Relaxed structures: NbNi2

In NbNi2, every Nb atom was replaced by Ti, V or Ta. Each began in the structure of NbNi2, and the atoms and the lattice relaxed within its symmetry.

NbNi2 (Cmcm), relaxed in r2SCAN+rVV10:
{"group": "Cmcm", "cell": {"a": 7.785, "b": 4.479, "c": 4.425}, "sites": [["Nb", "4c", 0, 0.2355, 0.75], ["Ni", "8g", 0.1681, 0.2828, 0.25]]}

TiNi2 (Cmcm), relaxed in PBEsol:
{"group": "Cmcm", "cell": {"a": 7.711, "b": 4.434, "c": 4.193}, "sites": [["Ni", "8g", 0.1709, 0.3185, 0.25], ["Ti", "4c", 0, 0.22, 0.75]]}

TiNi2 (Cmcm), relaxed in r2SCAN+rVV10:
{"group": "Cmcm", "cell": {"a": 7.721, "b": 4.444, "c": 4.195}, "sites": [["Ni", "8g", 0.1713, 0.3193, 0.25], ["Ti", "4c", 0, 0.2201, 0.75]]}

TiNi2 (Cmcm), relaxed in HSE06:
{"group": "Cmcm", "cell": {"a": 7.876, "b": 4.311, "c": 4.28}, "sites": [["Ni", "8g", 0.1633, 0.2779, 0.25], ["Ti", "4c", 0, 0.2393, 0.75]]}

TaNi2 (I4/mmm), relaxed in r2SCAN:
{"group": "I4/mmm", "cell": {"a": 3.145, "c": 7.825}, "sites": [["Ni", "4e", 0, 0, 0.1664], ["Ta", "2b", 0, 0, 0.5]]}

TaNi2 (I4/mmm), relaxed in r2SCAN+rVV10:
{"group": "I4/mmm", "cell": {"a": 3.135, "c": 7.804}, "sites": [["Ni", "4e", 0, 0, 0.1666], ["Ta", "2b", 0, 0, 0.5]]}

VNi2 (Cmcm), held on the lattice of NbNi2, relaxed in r2SCAN:
{"group": "Cmcm", "cell": {"a": 7.803, "b": 4.491, "c": 4.442}, "sites": [["Ni", "8g", 0.1636, 0.2938, 0.25], ["V", "4c", 0, 0.2361, 0.75]]}

VNi2 (Cmcm), held on the lattice of NbNi2, relaxed in PBEsol:
{"group": "Cmcm", "cell": {"a": 7.778, "b": 4.469, "c": 4.414}, "sites": [["Ni", "8g", 0.164, 0.298, 0.25], ["V", "4c", 0, 0.2312, 0.75]]}

VNi2 (Cmcm), held on the lattice of NbNi2, relaxed in r2SCAN+rVV10:
{"group": "Cmcm", "cell": {"a": 7.784, "b": 4.479, "c": 4.424}, "sites": [["Ni", "8g", 0.1639, 0.2946, 0.25], ["V", "4c", 0, 0.2349, 0.75]]}

VNi2 (Cmcm), held on the lattice of NbNi2, relaxed in HSE06:
{"group": "Cmcm", "cell": {"a": 7.761, "b": 4.459, "c": 4.465}, "sites": [["Ni", "8g", 0.1622, 0.2809, 0.75], ["V", "4c", 0, 0.2447, 0.25]]}
